Relaxed structures: Ni3CuAl2

One point defect at a time was put into Ni3CuAl2: Al vacancy; Ni vacancy (next to 4 Al, 4 Cu and 4 Ni); Ni vacancy (next to 6 Al, 2 Cu and 4 Ni). The perfect cell has 36 atoms. Its lattice was held, and the atoms relaxed.

Ni3CuAl2 (Cmmm), relaxed in PBEsol:
{"group": "Cmmm", "cell": {"a": 3.463, "b": 11.241, "c": 3.518}, "sites": [["Al", "4i", 0, 0.3407, 0], ["Cu", "2c", 0, 0.5, 0.5], ["Ni", "2a", 0, 0, 0], ["Ni", "4j", 0, 0.1664, 0.5]]}

A neutral Al vacancy in Ni3CuAl2 (Cmmm), 36-atom cell, relaxed in r2SCAN:
{"group": "Amm2", "cell": {"a": 7.04, "b": 10.402, "c": 11.265}, "sites": [["Al", "2a", 0, 0, 0.6752], ["Al", "2b", 0.5, 0, 0.6747], ["Al", "2b", 0.5, 0, 0.9942], ["Al", "4d", 0, 0.1506, 0.162], ["Al", "4d", 0, 0.1673, 0.4945], ["Al", "4e", 0.5, 0.1701, 0.4928], ["Al", "4e", 0.5, 0.1705, 0.1754], ["Cu", "4c", 0.2414, 0, 0.8371], ["Cu", "8f", 0.2485, 0.1666, 0.3332], ["Ni", "2a", 0, 0, 0.3313], ["Ni", "2b", 0.5, 0, 0.3388], ["Ni", "4c", 0.2502, 0, 0.5011], ["Ni", "4c", 0.2673, 0, 0.1693], ["Ni", "4d", 0, 0.1701, 0.8324], ["Ni", "4e", 0.5, 0.1639, 0.8334], ["Ni", "8f", 0.2459, 0.1684, 0.667], ["Ni", "8f", 0.2471, 0.1642, 0.9991]]}

A neutral Al vacancy in Ni3CuAl2 (Cmmm), 36-atom cell, relaxed in PBEsol:
{"group": "Amm2", "cell": {"a": 7.035, "b": 10.39, "c": 11.241}, "sites": [["Al", "2a", 0, 0, 0.6757], ["Al", "2b", 0.5, 0, 0.6754], ["Al", "2b", 0.5, 0, 0.9938], ["Al", "4d", 0, 0.1507, 0.1619], ["Al", "4d", 0, 0.1671, 0.4938], ["Al", "4e", 0.5, 0.1702, 0.4924], ["Al", "4e", 0.5, 0.1704, 0.1759], ["Cu", "4c", 0.2411, 0, 0.8375], ["Cu", "8f", 0.2484, 0.1667, 0.3331], ["Ni", "2a", 0, 0, 0.3312], ["Ni", "2b", 0.5, 0, 0.3386], ["Ni", "4c", 0.2504, 0, 0.5009], ["Ni", "4c", 0.2669, 0, 0.1695], ["Ni", "4d", 0, 0.1699, 0.8326], ["Ni", "4e", 0.5, 0.164, 0.8335], ["Ni", "8f", 0.246, 0.1683, 0.6672], ["Ni", "8f", 0.2466, 0.164, 0.999]]}

A neutral Ni vacancy (next to 4 Al, 4 Cu and 4 Ni) in Ni3CuAl2 (Cmmm), 36-atom cell, relaxed in r2SCAN:
{"group": "Cmmm", "cell": {"a": 10.402, "b": 11.265, "c": 7.04}, "sites": [["Al", "4i", 0, 0.3402, 0], ["Al", "4j", 0, 0.3419, 0.5], ["Al", "8p", 0.1648, 0.16, 0], ["Al", "8q", 0.1661, 0.1589, 0.5], ["Cu", "4l", 0, 0.5, 0.2485], ["Cu", "8o", 0.1612, 0, 0.2451], ["Ni", "2d", 0, 0, 0.5], ["Ni", "4g", 0.1691, 0.5, 0], ["Ni", "4h", 0.1674, 0.5, 0.5], ["Ni", "8n", 0, 0.1697, 0.2513], ["Ni", "16r", 0.1685, 0.3347, 0.2505]]}

A neutral Ni vacancy (next to 4 Al, 4 Cu and 4 Ni) in Ni3CuAl2 (Cmmm), 36-atom cell, relaxed in PBEsol:
{"group": "Cmmm", "cell": {"a": 10.39, "b": 11.241, "c": 7.035}, "sites": [["Al", "4i", 0, 0.3408, 0], ["Al", "4j", 0, 0.3423, 0.5], ["Al", "8p", 0.1642, 0.1592, 0], ["Al", "8q", 0.1663, 0.1585, 0.5], ["Cu", "4l", 0, 0.5, 0.2485], ["Cu", "8o", 0.1611, 0, 0.2454], ["Ni", "2d", 0, 0, 0.5], ["Ni", "4g", 0.1692, 0.5, 0], ["Ni", "4h", 0.1674, 0.5, 0.5], ["Ni", "8n", 0, 0.1697, 0.2518], ["Ni", "16r", 0.1686, 0.3349, 0.2502]]}

A neutral Ni vacancy (next to 6 Al, 2 Cu and 4 Ni) in Ni3CuAl2 (Cmmm), 36-atom cell, relaxed in r2SCAN:
{"group": "Amm2", "cell": {"a": 7.04, "b": 10.402, "c": 11.265}, "sites": [["Al", "4c", 0.2399, 0, 0.9848], ["Al", "4c", 0.2519, 0, 0.6723], ["Al", "8f", 0.2529, 0.1705, 0.4962], ["Al", "8f", 0.2595, 0.1566, 0.174], ["Cu", "2a", 0, 0, 0.8268], ["Cu", "2b", 0.5, 0, 0.8309], ["Cu", "4d", 0, 0.1649, 0.3339], ["Cu", "4e", 0.5, 0.1659, 0.3366], ["Ni", "2a", 0, 0, 0.1678], ["Ni", "2a", 0, 0, 0.5037], ["Ni", "2b", 0.5, 0, 0.5024], ["Ni", "4c", 0.2496, 0, 0.3391], ["Ni", "4d", 0, 0.1679, 0.9982], ["Ni", "4d", 0, 0.1718, 0.666], ["Ni", "4e", 0.5, 0.1566, 0.0006], ["Ni", "4e", 0.5, 0.173, 0.6667], ["Ni", "8f", 0.2492, 0.1694, 0.831]]}

A neutral Ni vacancy (next to 6 Al, 2 Cu and 4 Ni) in Ni3CuAl2 (Cmmm), 36-atom cell, relaxed in PBEsol:
{"group": "Amm2", "cell": {"a": 7.035, "b": 10.39, "c": 11.241}, "sites": [["Al", "4c", 0.2408, 0, 0.9846], ["Al", "4c", 0.2515, 0, 0.6728], ["Al", "8f", 0.2524, 0.1703, 0.4958], ["Al", "8f", 0.2602, 0.1564, 0.1744], ["Cu", "2a", 0, 0, 0.827], ["Cu", "2b", 0.5, 0, 0.8309], ["Cu", "4d", 0, 0.1649, 0.3337], ["Cu", "4e", 0.5, 0.1658, 0.3368], ["Ni", "2a", 0, 0, 0.1678], ["Ni", "2a", 0, 0, 0.5035], ["Ni", "2b", 0.5, 0, 0.5023], ["Ni", "4c", 0.2496, 0, 0.3392], ["Ni", "4d", 0, 0.1676, 0.998], ["Ni", "4d", 0, 0.172, 0.6662], ["Ni", "4e", 0.5, 0.1576, 0.0002], ["Ni", "4e", 0.5, 0.1727, 0.6669], ["Ni", "8f", 0.2493, 0.1694, 0.831]]}
